Tl2VCl6 (Fm-3m)

Tl2VCl6 was built from Tl2VF6 (Fm-3m) by replacing F by Cl.

VASP relaxed the cell in r2SCAN, with PBE PAW potentials (Cl, V_sv, Tl_d), a 520 eV cutoff, Gaussian smearing of 0.1 eV. A copy was also relaxed with PBEsol (GPAW).

Computing times, on virtual CPUs of a shared Intel Xeon server
Method | k-points | One run
r2SCAN (VASP) | 7×7×7 | not given
r2SCAN (GPAW) | 7×7×7 | 5.6 min on 8 CPUs
PBEsol (GPAW) | 7×7×7 | 3.6 min on 4 CPUs
SCAN+rVV10 (VASP) | 7×7×7 | not given
HSE06 (VASP) | 4×4×4 | not given
PBEsol+DMFT (w2dynamics) | 6×6×6 | not given
One run is the wall time to compute the 9-atom cell from scratch, at fixed geometry with those k-points, plus any analysis of its bands, orbitals and charges, which differs between methods. DMFT's k-points and times are for primitive cells, which can have fewer atoms, and one run covers its bands and all the iterations of its loop.

A machine-learned potential finds that this structure, once disturbed, distorts and gains at least 6 meV per atom. r2SCAN tends to overstate a metal's moments. r2SCAN often misses the gap of magnetic compounds like this one. The density of states is a broadened average over interpolated bands, and can be 20% or more from the value at the Fermi level itself. The spins were started parallel, and another order may lie lower. A review of the runs doubts the band gap from r2SCAN (VASP) and SCAN+rVV10 (VASP), as the cell's symmetry or starting geometry may have kept it from a lower structure.

The crystal is cubic (Fm-3m). Its primitive cell in POSCAR format:
Tl2VCl6
1.0
-3.444 -1.9884 5.624
3.444 -1.9884 5.624
0 3.9768 5.624
Cl V Tl
6 1 2
Direct
0.7628 0.2372 0.2372
0.2372 0.7628 0.7628
0.2372 0.7628 0.2372
0.7628 0.2372 0.7628
0.2372 0.2372 0.7628
0.7628 0.7628 0.2372
0 0 0
0.25 0.25 0.25
0.75 0.75 0.75

Property | r2SCAN | PBEsol
Formation energy (eV/atom) | −1.345 | −1.147
Spin moment per atom (μB) | 0.11 | 0.11
Volume per atom (Å³) | 25.68 | 24.36
Density of states within 0.4 eV of E_F (states/eV per atom) | 0.43 | 0.42

It has no band gap in r2SCAN, and the states at the Fermi level are mainly V d. Dynamical mean-field theory (PBEsol+DMFT in w2dynamics; U = 5.8 eV and J = 0.64 eV on V d; a static U of 4 eV on Cl p) describes the paramagnet at 600 K. Such results depend on U and J, and some true Mott insulators stay metals. The paramagnet is a bad metal, in which d electrons of V scatter too strongly to form quasiparticles, so it has no mass enhancement. It has unscreened d moments of up to 1.1 μB.